Ir2PtNiAl2 (P4mm)

Ir2PtNiAl2 was modelled from Co2PtNiAl2 (P4mm; itself made from CoAl by substitution) by replacing Co by Ir.

How was it computed?
Structure relaxed by r2SCAN in our DFT code. Relaxed separately: the hybrid HSE06 (our DFT code), PBEsol (our DFT code) and the machine-learned potential PET-OMat-S.

Computing times, on virtual CPUs of a shared AMD EPYC server
Method | k-points | One run
r2SCAN (our DFT code) | 13×13×4 | 58 s on 1 CPU
r2SCAN (VASP) | 13×13×4 | not given
PBEsol (our DFT code) | 13×13×4 | 37 s on 1 CPU
r2SCAN+SOC (VASP) | 13×13×4 | not given
LAK (VASP) | 13×13×4 | not given
HSEsol (our DFT code) | 11×11×3 | 78 s on 4 CPUs
HSE06 (our DFT code) | 11×11×3 | 41 s on 4 CPUs
PET-OMat-S | n/a | under 1 s on 1 CPU
One run is the wall time to compute the 6-atom cell from scratch, at fixed geometry with those k-points, plus any analysis of its bands, orbitals and charges, which differs between methods.

The properties listed below are for a state with no moment on Ni. HSE06 tends to make a metal's bands too wide and its moments too large, so a GGA is often nearer to measurement. The density of states is a broadened average over interpolated bands, and can be 20% or more from the value at the Fermi level itself.

Where are the atoms?
The crystal is tetragonal (P4mm). Its primitive cell in POSCAR format:
Ir2PtNiAl2
1.0
2.9221 0 0
0 2.9221 0
0 0 9.3386
Al Ir Ni Pt
2 2 1 1
Direct
0 0 0.9916
0 0 0.6588
0.5 0.5 0.8245
0.5 0.5 0.1471
0.5 0.5 0.5249
0 0 0.3531

What does the calculation predict?
Property | r2SCAN | HSE06 | PBEsol | PET-OMat-S
Formation energy (eV/atom) | −0.597 | −0.676 | −0.541 | −0.564
Volume per atom (Å³) | 13.29 | 13.18 | 13.19 | 13.62
Bulk modulus (GPa) | n/a | 245 | 245 | 218
Density of states at E_F (states/eV per atom) | 0.68 | 0.37 | 0.76 | n/a
Shear modulus (GPa) | n/a | 113 | 99 | 88
Debye temperature from elasticity (K) | n/a | 392 | 368 | 349
Highest phonon at Γ (cm⁻¹) | 393 | 408 | 390 | 387

It has no band gap in r2SCAN, and the states at the Fermi level are mainly Ir d, Ni d and Pt d. It has none in HSEsol or HSE06 either. Local-orbital vdW-DF2 in the program SIESTA disagrees on the volume per atom, giving 14.78 Å³.

What is known of its stability?
At 0 K, r2SCAN finds no imaginary vibration at the zone centre.